Relaxed structures: Hf3ZrO8

One point defect at a time was put into Hf3ZrO8: O vacancy (next to 2 Hf); Hf vacancy (site 2 of 2); Zr-on-Hf antisite (site 2 of 2). The perfect cell has 24 atoms. Its lattice was held, and the atoms relaxed.

A neutral O vacancy (next to 2 Hf) in Hf3ZrO8 (I-42m), 24-atom cell, relaxed in PBEsol (VASP):
23
Lattice="-3.5608 0 5.1421 3.5608 0 5.1421 0 7.1216 0" pbc="T T T"
Hf 0.008 7.116 0.022
O 0.01 1.775 1.027
O 0.022 5.344 1.037
Zr 1.78 1.802 2.588
Zr -1.78 5.322 2.578
O -0.046 1.877 3.615
O 0.006 5.273 3.625
O -1.78 0.01 4.098
O 1.78 0.021 4.092
O 1.78 3.555 4.131
Hf -3.497 3.567 5.108
Hf -0.064 3.567 5.108
Hf -0.008 7.116 5.164
O -0.01 1.775 6.169
O -0.022 5.344 6.179
O 1.78 0 6.638
O -1.78 3.568 6.61
O -1.78 7.112 6.684
O 1.78 3.546 6.773
Hf 1.78 1.754 7.687
Hf -1.78 5.321 7.71
O 0.046 1.877 8.757
O -0.006 5.273 8.767

A neutral Zr-on-Hf antisite (site 2 of 2) in Hf3ZrO8 (I-42m), 24-atom cell, relaxed in PBEsol (VASP):
24
Lattice="-3.5608 0 5.1421 3.5608 0 5.1421 0 7.1216 0" pbc="T T T"
Zr 0 0 -0.001
O 0 1.793 1.048
O 0 5.329 1.048
Hf -1.779 1.784 2.571
Zr 1.779 1.784 2.571
Zr -1.779 5.337 2.571
Hf 1.779 5.338 2.571
O -0.013 1.791 3.62
O 0.013 5.331 3.62
O -1.768 0 4.096
O 1.768 0 4.096
O -1.782 3.561 4.104
O 1.782 3.56 4.104
Hf 0 0 5.148
Hf 0 3.561 5.142
O -0.001 1.779 6.178
O 0.001 5.342 6.178
O 1.772 0.013 6.668
O 1.771 3.548 6.663
O -1.771 3.574 6.663
O -1.772 7.108 6.668
O 0.013 1.79 8.759
O -0.013 5.332 8.759
Hf 0 3.561 10.278
